Relaxed structures: In2GaAlSb4

One point defect at a time was put into In2GaAlSb4: Al-on-Ga antisite; Ga-on-In antisite; Sb vacancy (next to 2 Ga and 2 In). The perfect cell has 32 atoms. Its lattice was held, and the atoms relaxed.

A neutral Al-on-Ga antisite in In2GaAlSb4 (P-4m2), 32-atom cell, relaxed in r2SCAN (VASP):
{"group": "I-4m2", "cell": {"a": 8.998, "c": 25.369}, "sites": [["Al", "2a", 0, 0, 0], ["Al", "2c", 0, 0.5, 0.25], ["Al", "2d", 0, 0.5, 0.75], ["Al", "4e", 0, 0, 0.2498], ["Ga", "2b", 0, 0, 0.5], ["Ga", "4f", 0, 0.5, 0], ["In", "16j", 0.2496, 0.2498, 0.3752], ["Sb", "8i", 0, 0.2497, 0.3082], ["Sb", "8i", 0, 0.2499, 0.558], ["Sb", "8i", 0, 0.2501, 0.8084], ["Sb", "8i", 0, 0.2508, 0.0581]]}

A neutral Al-on-Ga antisite in In2GaAlSb4 (P-4m2), 32-atom cell, relaxed in PBEsol (VASP):
{"group": "I-4m2", "cell": {"a": 8.971, "c": 25.185}, "sites": [["Al", "2a", 0, 0, 0], ["Al", "2c", 0, 0.5, 0.25], ["Al", "2d", 0, 0.5, 0.75], ["Al", "4e", 0, 0, 0.2498], ["Ga", "2b", 0, 0, 0.5], ["Ga", "4f", 0, 0.5, 0.5], ["In", "16j", 0.2496, 0.2498, 0.3753], ["Sb", "8i", 0, 0.2497, 0.3083], ["Sb", "8i", 0, 0.2499, 0.558], ["Sb", "8i", 0, 0.2501, 0.8086], ["Sb", "8i", 0, 0.2512, 0.0582]]}

A neutral Ga-on-In antisite in In2GaAlSb4 (P-4m2), 32-atom cell, relaxed in r2SCAN (VASP):
32
Lattice="0 -8.9981 0 8.9981 0 0 -4.499 -4.499 12.6846" pbc="T T T"
Al 4.522 -4.475 0.027
Al 8.975 -4.475 0.027
Al 4.522 -0.024 0.027
Al 8.975 -0.024 0.027
Sb -0.002 -6.749 1.474
Sb 4.501 -6.749 1.474
Sb -0.093 -2.25 1.573
Sb 4.592 -2.25 1.573
In 2.25 -6.749 3.178
In 6.749 -6.749 3.175
In 2.25 -2.25 3.177
Ga 6.749 -2.25 3.185
Sb 6.749 -9.085 4.781
Sb 6.749 -4.412 4.781
Sb 2.25 -9.003 4.872
Sb 2.25 -4.494 4.872
Ga -0.022 -9.022 6.315
Ga 4.521 -9.022 6.315
Ga -0.022 -4.475 6.315
Ga 4.521 -4.475 6.315
Sb -0.015 -11.248 7.831
Sb 4.514 -11.248 7.831
Sb -0.027 -6.749 7.771
Sb 4.526 -6.749 7.771
In 2.25 -6.749 9.45
In 2.25 -11.248 9.507
In -2.25 -6.749 9.504
In -2.25 -11.248 9.563
Sb -2.25 -8.969 11.248
Sb 2.25 -8.982 11.189
Sb -2.25 -4.528 11.248
Sb 2.25 -4.515 11.189

A neutral Ga-on-In antisite in In2GaAlSb4 (P-4m2), 32-atom cell, relaxed in PBEsol (VASP):
32
Lattice="0 -8.9713 0 8.9713 0 0 -4.4857 -4.4857 12.5923" pbc="T T T"
Al 4.508 -4.46 0.027
Al 8.949 -4.46 0.027
Al 4.508 -0.026 0.027
Al 8.949 -0.026 0.027
Sb -0.001 -6.728 1.466
Sb 4.487 -6.728 1.466
Sb -0.092 -2.243 1.566
Sb 4.577 -2.243 1.566
In 2.243 -6.728 3.16
In 6.728 -6.728 3.154
In 2.243 -2.243 3.156
Ga 6.728 -2.243 3.165
Sb 6.728 -9.057 4.746
Sb 6.728 -4.4 4.746
Sb 2.243 -8.976 4.84
Sb 2.243 -4.481 4.84
Ga -0.025 -8.994 6.27
Ga 4.511 -8.994 6.27
Ga -0.025 -4.463 6.27
Ga 4.511 -4.463 6.27
Sb -0.027 -6.728 7.711
Sb 4.512 -6.728 7.711
Sb -0.016 -11.214 7.772
Sb 4.502 -11.214 7.772
In 2.243 -11.214 9.434
In -2.243 -6.728 9.433
In 2.243 -6.728 9.378
In -2.243 -11.214 9.494
Sb 2.243 -8.956 11.101
Sb 2.243 -4.501 11.101
Sb -2.243 -8.942 11.162
Sb -2.243 -4.515 11.162

A neutral Sb vacancy (next to 2 Ga and 2 In) in In2GaAlSb4 (P-4m2), 32-atom cell, relaxed in r2SCAN (VASP):
{"group": "Imm2", "cell": {"a": 8.998, "b": 8.998, "c": 25.369}, "sites": [["Al", "4d", 0, 0.2427, 0.5031], ["Al", "4d", 0, 0.2473, 0.9999], ["Ga", "4d", 0, 0.2098, 0.2572], ["Ga", "4d", 0, 0.2411, 0.7427], ["In", "4c", 0.1862, 0.5, 0.1406], ["In", "4c", 0.2423, 0.5, 0.6182], ["In", "4c", 0.2426, 0.5, 0.3762], ["In", "4c", 0.2498, 0, 0.3732], ["Sb", "2a", 0, 0, 0.1842], ["Sb", "2a", 0, 0, 0.4402], ["Sb", "2a", 0, 0, 0.6806], ["Sb", "2a", 0, 0, 0.9397], ["Sb", "2b", 0, 0.5, 0.4461], ["Sb", "2b", 0, 0.5, 0.6893], ["Sb", "2b", 0, 0.5, 0.9404], ["Sb", "8e", 0.245, 0.2456, 0.8061], ["Sb", "8e", 0.2458, 0.2664, 0.0603]]}

A neutral Sb vacancy (next to 2 Ga and 2 In) in In2GaAlSb4 (P-4m2), 32-atom cell, relaxed in PBEsol (VASP):
{"group": "Imm2", "cell": {"a": 8.971, "b": 8.971, "c": 25.185}, "sites": [["Al", "4d", 0, 0.2522, 0.0001], ["Al", "4d", 0, 0.259, 0.5036], ["Ga", "4d", 0, 0.2598, 0.7427], ["Ga", "4d", 0, 0.2881, 0.2556], ["In", "4c", 0.1842, 0, 0.1426], ["In", "4c", 0.2412, 0, 0.6179], ["In", "4c", 0.2418, 0, 0.3764], ["In", "4c", 0.2496, 0.5, 0.3723], ["Sb", "2a", 0, 0, 0.4471], ["Sb", "2a", 0, 0, 0.6897], ["Sb", "2a", 0, 0, 0.9399], ["Sb", "2b", 0, 0.5, 0.1828], ["Sb", "2b", 0, 0.5, 0.4395], ["Sb", "2b", 0, 0.5, 0.6798], ["Sb", "2b", 0, 0.5, 0.9397], ["Sb", "8e", 0.2456, 0.2552, 0.8057], ["Sb", "8e", 0.2456, 0.2308, 0.0612]]}
